Fe6MnPdB4 (Amm2)

Fe6MnPdB4 was derived from Fe3NiB2 (Fmm2) by replacing Ni by Mn, then replacing 50% of the Mn by Pd in an ordered pattern.

Method
r2SCAN: meta-GGA DFT, gave the structure
HSE06: hybrid DFT, relaxed for itself
PBEsol: plane-wave DFT, relaxed for itself

Computing times, on virtual CPUs of a shared AMD EPYC server
Method | k-points | One run
r2SCAN | 8×7×7 | 4.1 min on 1 CPU
PBEsol | 8×7×7 | 2.7 min on 1 CPU
r2SCAN+rVV10 | 8×7×7 | 85 s on 2 CPUs
HSE06 | 8×7×7 | 1.7 min on 16 CPUs
HISS | 8×7×7 | 2 min on 16 CPUs
PBEsol+DMFT (w2dynamics) | 8×8×8 | not given
One run is the wall time to compute the 12-atom cell from scratch, at fixed geometry with those k-points, plus any analysis of its bands, orbitals and charges, which differs between methods. DMFT's k-points and times are for primitive cells, which can have fewer atoms, and one run covers its bands and all the iterations of its loop.

r2SCAN tends to overstate a metal's moments. The formation energy's elemental references include antiferromagnetic fcc Mn. HSE06 tends to make a metal's bands too wide and its moments too large, so a GGA is often nearer to measurement. Bulk Fe6MnPdB4 was computed with parallel spins. At its relaxed geometry under PBEsol, one antiparallel start ends about 45 meV per magnetic atom higher, and no other order was tried. That test may not hold for r2SCAN, which finds much larger moments.

Structure
The crystal is orthorhombic (Amm2). Its primitive cell in POSCAR format:
Fe6MnPdB4
1.0
4.3145 0 0
0 3.6508 -3.6711
0 3.6508 3.6711
B Fe Pd Mn
4 6 1 1
Direct
0.2251 0.8273 0.6649
0.7749 0.3351 0.1727
0.7749 0.8273 0.6649
0.2251 0.3351 0.1727
0 0.9938 0.0062
0.5 0.5081 0.4919
0.5 0.9985 0.3372
0 0.5019 0.8317
0.5 0.6628 0.0015
0 0.1683 0.4981
0.5 0.166 0.834
0 0.6698 0.3302

Properties
Property | Method and value
Formation energy (eV/atom) | r2SCAN gives −0.177, HSE06 gives −0.102, PBEsol gives −0.294
Spin moment per atom (μB) | r2SCAN gives 1.43, HSE06 gives 1.62, PBEsol gives 0.99
Volume per atom (Å³) | r2SCAN gives 9.64, HSE06 gives 9.98, PBEsol gives 9.06
Bulk modulus (GPa) | PBEsol gives 229

It has no band gap in r2SCAN, and the states at the Fermi level are mainly Fe d. It has none in HSE06 or HISS either. Dynamical mean-field theory (PBEsol+DMFT in w2dynamics; U = 6.6 eV and J = 0.82 eV on Fe d; U = 6 eV and J = 0.76 eV on Mn d; U = 5.1 eV and J = 0.7 eV on Pd d) describes the paramagnet at 600 K. Such results depend on U and J. The paramagnet is a metal whose quasiparticles are damped, so its mass enhancement is rough. It has a mass enhancement of 2.8 and unscreened d moments of up to 1.5 μB.

Stability
At 0 K, r2SCAN finds no imaginary vibration at the zone centre.